Relaxed structures: TiNbRu2

In TiNbRu2, every Ru atom was replaced by Al, Si or Mo. Each began in the structure of TiNbRu2, and the atoms and the lattice relaxed within its symmetry.

TiNbRu2 (Fm-3m), relaxed in PBEsol (GPAW):
{"group": "Fm-3m", "cell": {"a": 6.188}, "sites": [["Nb", "4b", 0, 0, 0.5], ["Ru", "8c", 0.25, 0.25, 0.25], ["Ti", "4a", 0, 0, 0]]}

TiNbRu2 (Fm-3m), relaxed in optB88-vdW (VASP):
{"group": "Fm-3m", "cell": {"a": 6.26}, "sites": [["Nb", "4b", 0, 0, 0.5], ["Ru", "8c", 0.25, 0.25, 0.25], ["Ti", "4a", 0, 0, 0]]}

TiNbRu2 (Fm-3m), relaxed in r2SCAN+rVV10 (VASP):
{"group": "Fm-3m", "cell": {"a": 6.233}, "sites": [["Nb", "4b", 0, 0, 0.5], ["Ru", "8c", 0.25, 0.25, 0.25], ["Ti", "4a", 0, 0, 0]]}

TiNbAl2 (Fm-3m), unstable to distortion according to a learned potential, relaxed in optB88-vdW (VASP):
{"group": "Fm-3m", "cell": {"a": 6.412}, "sites": [["Al", "8c", 0.25, 0.25, 0.25], ["Nb", "4b", 0, 0, 0.5], ["Ti", "4a", 0, 0, 0]]}

TiNbAl2 (Fm-3m), unstable to distortion according to a learned potential, relaxed in r2SCAN+rVV10 (VASP):
{"group": "Fm-3m", "cell": {"a": 6.385}, "sites": [["Al", "8c", 0.25, 0.25, 0.25], ["Nb", "4b", 0, 0, 0.5], ["Ti", "4a", 0, 0, 0]]}

TiNbSi2 (Fm-3m), unstable to distortion according to a learned potential, relaxed in optB88-vdW (VASP):
{"group": "Fm-3m", "cell": {"a": 6.294}, "sites": [["Nb", "4b", 0, 0, 0.5], ["Si", "8c", 0.25, 0.25, 0.25], ["Ti", "4a", 0, 0, 0]]}

TiNbSi2 (Fm-3m), unstable to distortion according to a learned potential, relaxed in r2SCAN+rVV10 (VASP):
{"group": "Fm-3m", "cell": {"a": 6.246}, "sites": [["Nb", "4b", 0, 0, 0.5], ["Si", "8c", 0.25, 0.25, 0.25], ["Ti", "4a", 0, 0, 0]]}

TiNbMo2 (Fm-3m), relaxed in optB88-vdW (VASP):
{"group": "Fm-3m", "cell": {"a": 6.391}, "sites": [["Mo", "8c", 0.25, 0.25, 0.25], ["Nb", "4b", 0, 0, 0.5], ["Ti", "4a", 0, 0, 0]]}

TiNbMo2 (Fm-3m), relaxed in r2SCAN+rVV10 (VASP):
{"group": "Fm-3m", "cell": {"a": 6.377}, "sites": [["Mo", "8c", 0.25, 0.25, 0.25], ["Nb", "4b", 0, 0, 0.5], ["Ti", "4a", 0, 0, 0]]}

TiNbAl2 (Fm-3m), held on the lattice of TiNbRu2, relaxed in PBEsol (GPAW):
{"group": "Fm-3m", "cell": {"a": 6.188}, "sites": [["Al", "8c", 0.25, 0.25, 0.25], ["Nb", "4b", 0, 0, 0.5], ["Ti", "4a", 0, 0, 0]]}

TiNbAl2 (Fm-3m), held on the lattice of TiNbRu2, relaxed in optB88-vdW (VASP):
{"group": "Fm-3m", "cell": {"a": 6.26}, "sites": [["Al", "8c", 0.25, 0.25, 0.25], ["Nb", "4b", 0, 0, 0.5], ["Ti", "4a", 0, 0, 0]]}

TiNbAl2 (Fm-3m), held on the lattice of TiNbRu2, relaxed in r2SCAN+rVV10 (VASP):
{"group": "Fm-3m", "cell": {"a": 6.233}, "sites": [["Al", "8c", 0.25, 0.25, 0.25], ["Nb", "4b", 0, 0, 0.5], ["Ti", "4a", 0, 0, 0]]}
